Relaxed structures: NbV4B6

In NbV4B6, one V atom in 16 (site 2 of 2) was replaced by Fe, Mo or Ta. All runs used one cell of 44 atoms, in which the atoms and the lattice relaxed.

NbV4B6 (Cmmm), relaxed in PBEsol:
{"group": "Cmmm", "cell": {"a": 2.997, "b": 21.3, "c": 3.088}, "sites": [["B", "4i", 0, 0.2737, 0], ["B", "4j", 0, 0.0886, 0.5], ["B", "4j", 0, 0.4562, 0.5], ["Nb", "2a", 0, 0, 0], ["V", "4i", 0, 0.3813, 0], ["V", "4j", 0, 0.1958, 0.5]]}

Fe substituting for V (site 2 of 2) in NbV4B6 (Cmmm), 1 in 16, spin-polarized, relaxed in PBEsol:
44
Lattice="0 0 6.1684 5.9868 -0.0001 -3.0842 1.4965 10.6318 -3.0842" pbc="T T T"
B 5.984 9.696 -4.626
Nb 5.987 0.007 -3.085
B 4.488 4.805 -3.078
B 5.987 5.812 -3.084
V 2.993 8.108 -3.082
V 5.987 8.1 -3.084
B 4.481 0.941 -1.542
B 2.994 1.913 -1.542
B 5.985 1.886 -1.542
Fe 2.993 4.208 -1.542
V 5.975 4.157 -1.542
V 1.498 6.468 -1.542
V 4.489 6.468 -1.542
B 1.494 8.748 -1.542
B 4.491 8.75 -1.542
B 2.992 9.702 -1.542
B 5.99 9.7 -1.542
Nb 2.993 0 -0.003
Nb 5.987 0.007 0
V 1.495 2.53 0.004
V 4.491 2.531 0.004
B 1.5 4.805 -0.006
B 4.488 4.805 -0.006
B 2.993 5.812 -0.009
B 5.987 5.812 0
V 2.993 8.108 -0.002
V 5.987 8.1 0
B 1.495 0.939 1.542
B 4.491 0.938 1.542
B 2.993 1.883 1.542
B 5.988 1.887 1.542
V 2.994 4.137 1.542
V 5.998 4.157 1.542
V 1.508 6.455 1.542
V 4.478 6.454 1.542
B 1.498 8.744 1.542
B 4.489 8.742 1.542
B 2.993 9.697 1.542
Nb 2.993 0 3.087
V 1.495 2.53 3.08
V 4.491 2.531 3.08
B 1.5 4.805 3.09
B 2.993 5.812 3.094
B 1.505 0.943 4.626

Mo substituting for V (site 2 of 2) in NbV4B6 (Cmmm), 1 in 16, relaxed in PBEsol:
44
Lattice="0 0 6.1901 6.0045 0.0001 -3.0951 1.5012 10.6782 -3.0951" pbc="T T T"
B 6.005 9.74 -4.643
B 4.518 4.844 -3.116
B 6.004 5.853 -3.095
V 3.003 8.149 -3.094
V 6.005 8.145 -3.095
Nb 4.504 10.674 -3.094
B 4.506 0.926 -1.548
B 3.002 1.861 -1.548
B 6.001 1.883 -1.548
Mo 3.003 4.172 -1.548
V 6.003 4.176 -1.548
V 1.495 6.509 -1.548
V 4.509 6.508 -1.548
B 1.501 8.789 -1.548
B 4.504 8.789 -1.548
B 3.002 9.742 -1.548
B 6.005 9.741 -1.548
V 1.493 2.525 0.009
V 4.511 2.526 0.009
B 1.487 4.844 0.021
B 4.518 4.844 0.021
B 3.002 5.869 0.02
B 6.004 5.853 0
V 3.003 8.149 -0.001
V 6.005 8.145 0
Nb 1.501 10.675 0
Nb 4.504 10.674 -0.001
B 1.5 0.929 1.548
B 4.504 0.929 1.548
B 3.002 1.884 1.548
B 6.007 1.883 1.548
V 3.003 4.179 1.548
V 6.006 4.176 1.548
V 1.499 6.507 1.548
V 4.505 6.507 1.548
B 1.502 8.789 1.548
B 4.504 8.789 1.548
B 3.002 9.741 1.548
V 1.493 2.525 3.087
V 4.511 2.526 3.087
B 1.487 4.844 3.074
B 3.002 5.869 3.075
Nb 1.501 10.675 3.095
B 1.499 0.926 4.643

Ta substituting for V (site 2 of 2) in NbV4B6 (Cmmm), 1 in 16, relaxed in PBEsol:
44
Lattice="0 0 6.2048 6.0134 -0.0002 -3.1024 1.503 10.6976 -3.1024" pbc="T T T"
B 6.014 9.758 -4.654
B 4.531 4.862 -3.133
B 6.013 5.867 -3.102
V 3.006 8.167 -3.104
V 6.013 8.164 -3.102
Nb 4.51 10.69 -3.1
B 4.516 0.922 -1.551
B 3.007 1.836 -1.551
B 6.011 1.884 -1.551
Ta 3.006 4.167 -1.551
V 6.012 4.189 -1.551
V 1.495 6.526 -1.551
V 4.517 6.526 -1.551
B 1.504 8.806 -1.551
B 4.509 8.804 -1.551
B 3.006 9.758 -1.551
B 6.012 9.758 -1.551
V 1.492 2.518 0.012
V 4.522 2.518 0.013
B 1.483 4.862 0.031
B 4.531 4.862 0.031
B 3.006 5.892 0.029
B 6.013 5.867 0
V 3.006 8.167 0.002
V 6.013 8.164 0
Nb 1.503 10.689 0
Nb 4.51 10.69 -0.002
B 1.503 0.925 1.551
B 4.51 0.925 1.551
B 3.007 1.885 1.551
B 6.016 1.884 1.551
V 3.006 4.193 1.551
V 6.015 4.189 1.551
V 1.495 6.527 1.551
V 4.517 6.526 1.551
B 1.502 8.808 1.551
B 4.511 8.808 1.551
B 3.006 9.759 1.551
V 1.492 2.518 3.09
V 4.522 2.518 3.09
B 1.483 4.862 3.071
B 3.006 5.892 3.073
Nb 1.503 10.689 3.103
B 1.498 0.921 4.654
